Ag4MnNiGe2S8 (Amm2)

Ag4MnNiGe2S8 was built from Cu2MnGeS4 (I-42m) by replacing 50% of the Mn by Ni in an ordered pattern, then replacing Cu by Ag.

The geometry is from PBEsol (VASP, 520 eV cutoff) under symmetry constraints. Single-point runs followed with the hybrid HSE06 (VASP). Values from the machine-learned potential PET-OMat-S follow a separate relaxation.

Computing times, on virtual CPUs of a shared Intel Xeon server
Method | k-points | One run
PBEsol (VASP) | 5×5×4 | not given
HSE06 (VASP) | 3×3×2 | not given
PET-OMat-S | n/a | under 1 s on 1 CPU
PBEsol+DMFT (w2dynamics) | 6×6×4 | 11 min on 16 CPUs
One run is the wall time to compute the 16-atom cell from scratch, at fixed geometry with those k-points, plus any analysis of its bands, orbitals and charges, which differs between methods. DMFT's k-points and times are for primitive cells, which can have fewer atoms, and one run covers its bands and all the iterations of its loop.

The formation energy's elemental references include antiferromagnetic fcc Mn and the S8 molecule. Bulk Ag4MnNiGe2S8 was computed with parallel spins. At its relaxed geometry under PBEsol, one antiparallel start ends within 15 meV per magnetic atom, so the true order is left open.

data_Ag4MnNiGe2S8
_symmetry_space_group_name_H-M 'Amm2'
_symmetry_Int_Tables_number 38
_cell_length_a 7.581
_cell_length_b 7.564
_cell_length_c 11.384
_cell_angle_alpha 90
_cell_angle_beta 90
_cell_angle_gamma 90
loop_
_atom_site_label
_atom_site_fract_x
_atom_site_fract_y
_atom_site_fract_z
S1 0.2407 0 0.6181
S2 0.2418 0 0.1017
S3 0 0.2518 0.3943
S4 0.5 0.2559 0.3848
Ni1 0 0 0.9952
Mn1 0.5 0 0.5032
Ag1 0.2433 0.2349 0.2505
Ge1 0 0 0.5016
Ge2 0.5 0 0

At 0 K, PET-OMat-S finds no imaginary vibration in a supercell of 64 atoms.

Property | Method and value
Formation energy (eV/atom) | PBEsol gives −0.253, PET-OMat-S gives −0.264
Spin moment per atom (μB) | PBEsol gives 0.35, HSE06 gives 0.44
Volume per atom (Å³) | PBEsol gives 20.40, PET-OMat-S gives 21.64
Bulk modulus (GPa) | PET-OMat-S gives 57

It has no band gap in PBEsol, and the states at the Fermi level are mainly Ni d and S p. Dynamical mean-field theory (PBEsol+DMFT in w2dynamics; U = 6 eV and J = 0.76 eV on Mn d; U = 8.5 eV and J = 0.93 eV on Ni d; a static U of 3 eV on S p) describes the paramagnet at 600 K. Such results depend on U and J, and some true Mott insulators stay metals. The paramagnet is a metal whose carriers scatter off the localised d electrons of Mn, so no mass enhancement is given. It has unscreened d moments of up to 4.4 μB.